Computed properties of LiCSe2 (P21/c)

This crystal was derived from NaCO2 (P21/c) by replacing Na by Li, then replacing O by Se.

We optimised the atoms and lattice with plane-wave PBEsol in VASP, keeping the symmetry. We then ran the hybrid HSE06@PBE (GPAW) on the result. For comparison we relaxed it with the machine-learned potential SevenNet-0.

Computing times, on virtual CPUs of a shared Intel Xeon server
Method | k-points | One run
PBEsol (VASP) | 8×5×3 | not given
LAK (VASP) | 8×5×3 | not given
HSE06@PBE (GPAW) | 4×3×2 | 3.7 min on 6 CPUs
SevenNet-0 | n/a | under 1 s on 1 CPU
One run is the wall time to compute the 16-atom cell from scratch, at fixed geometry with those k-points, plus any analysis of its bands, orbitals and charges, which differs between methods.

An atom moved by 1.1 Å as the cell relaxed, so its bonds may not be those that it was built with. The cell's proportions changed by 28% as it relaxed. The relaxed crystal lies within 0.1 Å of the higher symmetry Pnnm. In a test of crystals so near a higher symmetry, about one in twenty had stopped over 1 meV per atom short of its minimum. The formation energy's elemental references include diamond-cubic C.

The crystal is monoclinic (P21/c). Its primitive cell in POSCAR format:
LiCSe2
1.0
0 -0.796 4.2164
5.6768 0 0
0 13.7106 -1.7906
C Se Li
4 8 4
Direct
0.0474 0.5516 0.5457
0.9526 0.0516 0.9543
0.9526 0.4484 0.4543
0.0474 0.9484 0.0457
0.1816 0.1051 0.1742
0.8184 0.6051 0.3258
0.8184 0.8949 0.8258
0.1816 0.3949 0.6742
0.0856 0.618 0.0814
0.9144 0.118 0.4186
0.9144 0.382 0.9186
0.0856 0.882 0.5814
0.3293 0.6432 0.8363
0.6707 0.1432 0.6637
0.6707 0.3568 0.1637
0.3293 0.8568 0.3363

Property | PBEsol | HSE06@PBE | SevenNet-0
Band gap (eV) | 0.45 | 1.29 | n/a
Formation energy (eV/atom) | −0.083 | n/a | −0.220
Volume per atom (Å³) | 20.00 | n/a | 19.77
Harmonic-mean electron mass (m_e) | 0.611 | n/a | n/a

In PBEsol the gap is indirect; the valence edge is mainly Se p and C p; the conduction edge is mainly Se p. Local-orbital LDA in the program SIESTA has no result, as its relaxation didn't settle in 14 steps.

At 0 K, SevenNet-0 finds a vibration that is very soft or unstable.